Tetragonal TaWCo6 from first principles

TaWCo6 was derived from TaCo3 (R-3m) by relaxing it anew from a structure of space group I4/mmm, then making a 1 + 1 superlattice of Ta and Ti (001) planes, then replacing Ti by W.

r2SCAN: meta-GGA DFT (VASP), gave the structure
HSE06: hybrid DFT (VASP), at the r2SCAN geometry
PBEsol: plane-wave DFT (VASP), relaxed for itself
PBEsol+SOC: plane-wave DFT (VASP), at the r2SCAN geometry

Computing times, on virtual CPUs of a shared Intel Xeon server
Method | k-points | One run
r2SCAN (VASP) | 10×10×10 | not given
PBEsol (VASP) | 10×10×10 | not given
PBEsol+SOC (VASP) | 10×10×10 | not given
rSCAN (GPAW) | 10×10×10 | 12 min on 8 CPUs
HSE06 (VASP) | 8×8×8 | not given
One run is the wall time to compute the 8-atom cell from scratch, at fixed geometry with those k-points, plus any analysis of its bands, orbitals and charges, which differs between methods. HSE06 (VASP) takes its exact exchange from every second k-point along each axis.

The properties listed below are for a state with no moment on Co. Optical values are for the mean permittivity over polarisations, from direct transitions, broadened by 0.1 eV or more, and lack excitons, local fields and phonons. They have a k-mesh of their own (14×14×14), which can leave them a few per cent off. Free electrons have Gaussian fillings of 0.2 eV here, and an assumed damping of 0.1 eV. In tests on known metals, the reflectance of orange or red light was typically 5 points off, but up to 30 in coloured ones such as copper and gold. In tests on known crystals, the index and extinction at 193 nm were typically 0.1 off, and at times 0.6. HSE06 tends to make a metal's bands too wide and its moments too large, so a GGA is often nearer to measurement. The density of states is a broadened average over interpolated bands, and can be 20% or more from the value at the Fermi level itself.

Property | r2SCAN | HSE06 | PBEsol | PBEsol+SOC
Formation energy (eV/atom) | 0.062 | n/a | −0.161 | n/a
Volume per atom (Å³) | 11.52 | n/a | 11.39 | n/a
Reflectance at 589 nm (%) | 63.1 | n/a | 65.6 | n/a
Refractive index at 589 nm | 5.04 | n/a | 4.75 | n/a
Extinction coefficient at 193 nm | 2.50 | n/a | 2.46 | n/a
Density of states at E_F (states/eV per atom) | 0.88 | 0.26 | 1.09 | 1.12

It has no band gap in r2SCAN, and the states at the Fermi level are mainly Co d. It has none in HSE06 either.

At 0 K, the machine-learned potential SevenNet-0 finds no imaginary vibration in a supercell of 32 atoms. In r2SCAN it is unstable against its elements.

The crystal is tetragonal, I4mm (No. 107), with a = 3.585 Å, c = 14.347 Å. Its sites are Co 4b (0, 1/2, 0.0029), 4b (0, 1/2, 0.2467), 2a (0, 0, 0.3776), 2a (0, 0, 0.6226); W 2a (0, 0, 0.1268); Ta 2a (0, 0, 0.8736).